Crystal record: MgPt2Al (P4/mmm)

The starting structure is a calculated one from the Alexandria database (agm003163695).

Structure relaxed by r2SCAN in our DFT code. Relaxed separately: the hybrid HSE06 (our DFT code).

Computing times, on virtual CPUs of a shared AMD EPYC server
Method | k-points | One run
r2SCAN (our DFT code) | 12×12×5 | 19 s on 1 CPU
mBEEF (VASP) | 12×12×5 | not given
r2SCAN+rVV10 (our DFT code) | 12×12×5 | 11 s on 1 CPU
HISS (our DFT code) | 10×10×4 | 35 s on 2 CPUs
HSE06 (our DFT code) | 10×10×4 | 39 s on 2 CPUs
One run is the wall time to compute the 4-atom cell from scratch, at fixed geometry with those k-points, plus any analysis of its bands, orbitals and charges, which differs between methods.

The plasma energy is the unscreened one, from the bands' slopes on the Fermi surface, which was sampled on a fine grid of its own, and not on the k-mesh. It is not the plasmon's energy, which is shifted by transitions between bands. Among metals that have been measured, Drude fits to optical data mostly come within 10% of such values for simple and noble metals. They are up to about 40% lower for transition metals and their compounds, and lower still for strongly correlated ones. The mean over directions is a root mean square. Spin-orbit coupling can matter with Pt: in tests on metals with 5d elements, it lowered the plasma energy by 5% typically and 17% at most. The resistivity is only the part that phonons cause in a perfect, ordered crystal, by the Boltzmann equation with harmonic phonons and no thermal expansion. In tests, half of 74 compounds measured 1.1 to 2 times r2SCAN's value, or 1.2 to 2.1 times PBEsol's, in part from their defects. A quarter measured more, carbides often several times as much, and a few about a third less than was computed. Spin-orbit coupling is left out, and can matter with Pt: in tests with Ta, W, Re, Ir and Pt, leaving it out put the resistivity 4 to 36% low. The mean over directions is the inverse of the mean conductivity, and is near a polycrystal's value. HSE06 tends to make a metal's bands too wide and its moments too large, so a GGA is often nearer to measurement.

The crystal is tetragonal (P4/mmm). Its primitive cell in extended XYZ format, in Å:
4
Lattice="2.9043 0 0 0 2.9043 0 0 0 7.0986" pbc="T T T"
Mg 0 0 0
Al 0 0 3.549
Pt 1.452 1.452 1.948
Pt 1.452 1.452 5.15

At 0 K, r2SCAN finds no imaginary vibration in a supercell of 200 atoms.

Formation energy (eV/atom): r2SCAN gives −1.027, HSE06 gives −1.124
Volume per atom (Å³): r2SCAN gives 14.97, HSE06 gives 14.94
Resistivity from phonons at 300 K (mean over directions), in μΩ cm: r2SCAN gives 4.29
Drude plasma energy (mean over directions), in eV: r2SCAN gives 6.50

It has no band gap in r2SCAN. It has none in HISS or HSE06 either. The force field EAM has no result, as it relaxes the crystal to another structure.